La2CI2 (P-3m1)

La2CI2 was derived from Y2CI2 (P-3m1) by replacing Y by La.

How was it computed?
r2SCAN+D3(BJ): meta-GGA DFT (VASP), gave the structure
HSE06+D3(BJ): hybrid DFT (VASP), relaxed for itself
rev-vdW-DF2: plane-wave DFT (VASP), relaxed for itself

Computing times, on virtual CPUs of a shared Intel Xeon server
Method | k-points | One run
r2SCAN+D3(BJ) (VASP) | 11×11×4 | 4.2 min on 2 CPUs
rev-vdW-DF2 (VASP) | 11×11×4 | 2.5 min on 2 CPUs
r2SCAN+rVV10 (VASP) | 11×11×4 | 5.2 min on 2 CPUs
HSE12s (VASP) | 6×6×2 | 5.6 min on 16 CPUs
HSE06+D3(BJ) (VASP) | 4×4×2 | 3.1 min on 16 CPUs
One run is the wall time to compute the 5-atom cell from scratch, at fixed geometry with those k-points, plus any analysis of its bands, orbitals and charges, which differs between methods. Semilocal runs correct the energies, forces and stresses of HSE06+D3(BJ) (VASP) for a coarse k-mesh, and a single run's time leaves them out.

Spin-orbit coupling is left out of the properties listed below, though the crystal holds I. The formation energy's elemental references include diamond-cubic C and the I2 molecule. HSE06+D3(BJ) (VASP): In tests on layered crystals, this functional made a layer's own lattice about 1% too small, and put the layers about 3% too close. The HSE06+D3(BJ) k-mesh is coarse, which can put its gap about 0.05 eV off.

Where are the atoms?
The crystal is trigonal (P-3m1). Its primitive cell in POSCAR format:
La2CI2
1.0
4.1003 0 0
-2.0501 3.5509 0
0 0 10.8778
C La I
1 2 2
Direct
0 0 0
0.3333 0.6667 0.132
0.6667 0.3333 0.868
0.3333 0.6667 0.6609
0.6667 0.3333 0.3391

What does the calculation predict?
Property | r2SCAN+D3(BJ) | HSE06+D3(BJ) | rev-vdW-DF2
Band gap (eV) | 0.53 | 0.85 | 0.28
Formation energy (eV/atom) | −1.284 | −1.269 | −1.134
Volume per atom (Å³) | 31.68 | 29.82 | 31.31
Bulk modulus (GPa) | 31 | n/a | 31
Harmonic-mean electron mass (m_e) | 0.574 | 0.477 | n/a
Harmonic-mean hole mass (m_e) | 1.66 | 1.50 | n/a

In r2SCAN+D3(BJ) the gap is nearly direct; the valence edge is mainly C p and La d; the conduction edge is mainly La d. r2SCAN+D3(BJ) in the program GPAW has no result, as it didn't converge within the allowed steps. LDA in the program GPAW has no result, as it didn't converge within the allowed steps.

What is known of its stability?
At 0 K, rev-vdW-DF2 finds it unstable, with imaginary vibration at the zone centre (down to 129i cm⁻¹).